Relaxed structures: CdSnS2

In CdSnS2, every S atom was replaced by O, Se or Te. Each began in the structure of CdSnS2, and the atoms and the lattice relaxed within its symmetry.

CdSnS2 (P-6m2), unstable to distortion according to a learned potential, relaxed in r2SCAN+rVV10 (our DFT code):
{"group": "P-6m2", "cell": {"a": 4.092, "c": 17.029}, "sites": [["Cd", "2g", 0, 0, 0.3631], ["S", "2g", 0, 0, 0.1926], ["S", "2i", "2/3", "1/3", 0.3885], ["Sn", "2i", "2/3", "1/3", 0.1186]]}

CdSnS2 (P-6m2), unstable to distortion according to a learned potential, relaxed in rVV10 (our DFT code):
{"group": "P-6m2", "cell": {"a": 4.154, "c": 16.716}, "sites": [["Cd", "2g", 0, 0, 0.3625], ["S", "2g", 0, 0, 0.1902], ["S", "2i", "2/3", "1/3", 0.3951], ["Sn", "2i", "2/3", "1/3", 0.1139]]}

CdSnS2 (P-6m2), unstable to distortion according to a learned potential, relaxed in optB88-vdW (SIESTA):
{"group": "P-6m2", "cell": {"a": 4.154, "c": 16.688}, "sites": [["Cd", "2g", 0, 0, 0.3631], ["S", "2g", 0, 0, 0.1923], ["S", "2i", "2/3", "1/3", 0.3987], ["Sn", "2i", "2/3", "1/3", 0.1139]]}

CdSnO2 (P-6m2), relaxed in r2SCAN+rVV10 (our DFT code):
{"group": "P-6m2", "cell": {"a": 3.657, "c": 11.569}, "sites": [["Cd", "2g", 0, 0, 0.3821], ["O", "2g", 0, 0, 0.1358], ["O", "2i", "2/3", "1/3", 0.3006], ["Sn", "2i", "2/3", "1/3", 0.1283]]}

CdSnO2 (P-6m2), relaxed in rVV10 (our DFT code):
{"group": "P-6m2", "cell": {"a": 3.755, "c": 11.722}, "sites": [["Cd", "2g", 0, 0, 0.3803], ["O", "2g", 0, 0, 0.1398], ["O", "2i", "2/3", "1/3", 0.3069], ["Sn", "2i", "2/3", "1/3", 0.1314]]}

CdSnSe2 (P-6m2), unstable to distortion according to a learned potential, relaxed in r2SCAN+rVV10 (our DFT code):
{"group": "P-6m2", "cell": {"a": 4.203, "c": 17.748}, "sites": [["Cd", "2g", 0, 0, 0.3534], ["Se", "2g", 0, 0, 0.1886], ["Se", "2i", "2/3", "1/3", 0.3939], ["Sn", "2i", "2/3", "1/3", 0.1105]]}

CdSnSe2 (P-6m2), unstable to distortion according to a learned potential, relaxed in rVV10 (our DFT code):
{"group": "P-6m2", "cell": {"a": 4.297, "c": 17.312}, "sites": [["Cd", "2g", 0, 0, 0.3552], ["Se", "2g", 0, 0, 0.1868], ["Se", "2i", "2/3", "1/3", 0.4001], ["Sn", "2i", "2/3", "1/3", 0.1064]]}

CdSnTe2 (P-6m2), unstable to distortion according to a learned potential, relaxed in r2SCAN+rVV10 (our DFT code):
{"group": "P-6m2", "cell": {"a": 4.458, "c": 18.759}, "sites": [["Cd", "2g", 0, 0, 0.3433], ["Sn", "2i", "2/3", "1/3", 0.0995], ["Te", "2g", 0, 0, 0.1809], ["Te", "2i", "2/3", "1/3", 0.3907]]}

CdSnTe2 (P-6m2), unstable to distortion according to a learned potential, relaxed in rVV10 (our DFT code):
{"group": "P-6m2", "cell": {"a": 4.546, "c": 18.423}, "sites": [["Cd", "2g", 0, 0, 0.3458], ["Sn", "2i", "2/3", "1/3", 0.0965], ["Te", "2g", 0, 0, 0.1801], ["Te", "2i", "2/3", "1/3", 0.3964]]}

CdSnTe2 (P-6m2), unstable to distortion according to a learned potential, relaxed in optB88-vdW (SIESTA):
{"group": "P-6m2", "cell": {"a": 4.535, "c": 18.548}, "sites": [["Cd", "2g", 0, 0, 0.346], ["Sn", "2i", "2/3", "1/3", 0.0963], ["Te", "2g", 0, 0, 0.1805], ["Te", "2i", "2/3", "1/3", 0.397]]}

CdSnSe2 (P-6m2), held on the lattice of CdSnS2, relaxed in r2SCAN+rVV10 (our DFT code):
{"group": "P-6m2", "cell": {"a": 4.089, "c": 17.052}, "sites": [["Cd", "2g", 0, 0, 0.3517], ["Se", "2g", 0, 0, 0.1893], ["Se", "2i", "2/3", "1/3", 0.4031], ["Sn", "2i", "2/3", "1/3", 0.105]]}

CdSnSe2 (P-6m2), held on the lattice of CdSnS2, relaxed in rVV10 (our DFT code):
{"group": "P-6m2", "cell": {"a": 4.143, "c": 16.78}, "sites": [["Cd", "2g", 0, 0, 0.3524], ["Se", "2g", 0, 0, 0.1889], ["Se", "2i", "2/3", "1/3", 0.4088], ["Sn", "2i", "2/3", "1/3", 0.1012]]}
